Magnetic moments of Dy3Co3As4 (I-43d)

The starting structure is that of Sm3Au3Sb4 (I-43d), with Sm replaced by Dy, Au replaced by Co, and Sb replaced by As.

VASP relaxed the atoms and the lattice in PBE, with PBE PAW potentials (Co, As, Dy_3), a 520 eV cutoff, Gaussian smearing of 0.1 eV and 4×4×4 k-points along the computed cell's own vectors. The spins are collinear and spin–orbit coupling is left out, so no moment has an orbital part. An atom's moment is the part within a sphere round it, so the atoms' moments needn't add up to the cell's. In a test, such moments on V to Ni lay typically 0.2 to 0.4 μB from measured ordered moments. In a test, a search of spin orders like the one below ended with antiparallel spins for three in four known antiferromagnets, and with parallel ones for seven in eight ferromagnets.

Computing times, on virtual CPUs of a shared server
Method | k-points | Work | Runs | Total CPU time
PBE (VASP) | 4×4×4 | 1 cell of 20 atoms, relaxed | 4 | 3.4 h
A total includes any relaxation, mostly from another method's geometry, and further runs for band edges, spin states, other properties or references, whose cells and meshes can differ.

The 4f electrons of Dy are frozen in the core, as in Dy³⁺, so no computed moment includes theirs. By Hund's rules the free ion has 10 μB, from spin and orbit together, and a crystal's field can lower that. The PBE formation energy is against the pure elements, each relaxed by the same method, and has no fitted corrections. In a test on known compounds, such values lay typically 0.05 eV per atom from measured enthalpies, and over 0.18 in one case of ten. It doesn't show whether the crystal is stable against other compounds.

Net spin moment of the 20-atom cell, without the 4f electrons of Dy: PBE gives 4.65 μB
Formation energy: PBE gives −0.746 eV/atom
Volume: PBE gives 18.39 Å³ per atom

In PBE the state given has parallel spins, and no gap or one of under 0.1 eV. Its spins started with sizes of 2.5 μB on Co. The crystal was first relaxed from a start with parallel spins, and two other patterns of signs were then tried at that geometry. The first state is the one given. The nearest other had antiparallel spins that cancel, and lay 16 meV per atom of Co above it. An order that wasn't tried may lie lower. The relaxation kept the symmetry of the atoms and their starting spins. Any distortions of under 0.02 Å were then averaged out.

The crystal is cubic, I-43d (No. 220), with a = 9.028 Å. These and the sites are of the conventional cell, and the computed one has 20 atoms.

Element | Site | Position | Spin moment in PBE, without the 4f electrons of Dy (μB)
Co | 12b | 0, 1/4, 0.8750 | 0.62
As | 16c | 0.0664, 0.0664, 0.0664 | 0.03
Dy | 12a | 0, 1/4, 0.3750 | 0.04